Crystal record: UAuP2 (I4/mmm)

This crystal was modelled from UCuP2 (I4/mmm) by replacing Cu by Au.

Our DFT code relaxed the cell in PBEsol, with our DFT code's soft PAW datasets, plane waves to 420 eV, Gaussian smearing of 0.1 eV. That geometry also served for the hybrid HSE06 (our DFT code).

Computing times, on virtual CPUs of a shared AMD EPYC server
Method | k-points | One run
PBEsol (our DFT code) | 10×10×10 | 2.2 min on 2 CPUs
r2SCAN (VASP) | 10×10×10 | not given
OFR2 (VASP) | 10×10×10 | not given
HSE06 (our DFT code) | 8×8×8 | 6.5 min on 16 CPUs
HISS (our DFT code) | 8×8×8 | 17 min on 16 CPUs
One run is the wall time to compute the 8-atom cell from scratch, at fixed geometry with those k-points, plus any analysis of its bands, orbitals and charges, which differs between methods.

A machine-learned potential finds that this structure, once disturbed, distorts and gains at least 20 meV per atom. The formation energy's elemental references include orthorhombic P. In compounds of U, Np and Pu the orbital moment opposes the spin and is usually the larger, so a spin moment doesn't compare with a measured moment. Several 5f metals to which DFT gives moments, such as δ-Pu and UAl2, really have no magnetic order. Spin-orbit coupling is strong in a 5f shell, and a method leaves it out unless its name or settings say otherwise. Spin-orbit coupling splits 5f bands by about 1 eV, so the gaps, masses and densities of states of a method without it are rough. PBEsol: Without a Hubbard U, the 5f levels lie too near the Fermi level, and PBEsol's volumes for magnetic 5f compounds are typically 4 to 5% below the measured ones. HSE06: A partly filled 5f shell can settle in one of several states, which need not be the lowest, nor the same in every cell. HSE06 tends to make a metal's bands too wide and its moments too large, so a GGA is often nearer to measurement. The density of states is a broadened average over interpolated bands, and can be 20% or more from the value at the Fermi level itself. The spins were started parallel, and another order may lie lower.

Property | Method and value
Formation energy (eV/atom) | PBEsol gives −0.550
Spin moment per atom (μB) | PBEsol gives 0.05, HSE06 gives 0.49
Volume per atom (Å³) | PBEsol gives 16.99
Density of states at E_F (states/eV per atom) | PBEsol gives 1.41, HSE06 gives 0.26

It has no band gap in PBEsol, and the states at the Fermi level are mainly U f. It has none in HSE06 or HISS either. With 13×13×13 k-points in place of 10×10×10, PBEsol gives a spin moment per atom of 0.00 μB.

At 0 K, the machine-learned potential PET-OMat-S finds it unstable against strain.

The crystal is tetragonal (I4/mmm). Its primitive cell in POSCAR format:
UAuP2
1.0
0 -3.8758 0
-3.8758 0 0
1.9379 -1.9379 -9.0483
P Au U
4 2 2
Direct
0 0.5 0
0.5 0 0
0.64 0.36 0.7199
0.36 0.64 0.2801
0.75 0.75 0.5
0.25 0.25 0.5
0.8953 0.1047 0.2093
0.1047 0.8953 0.7907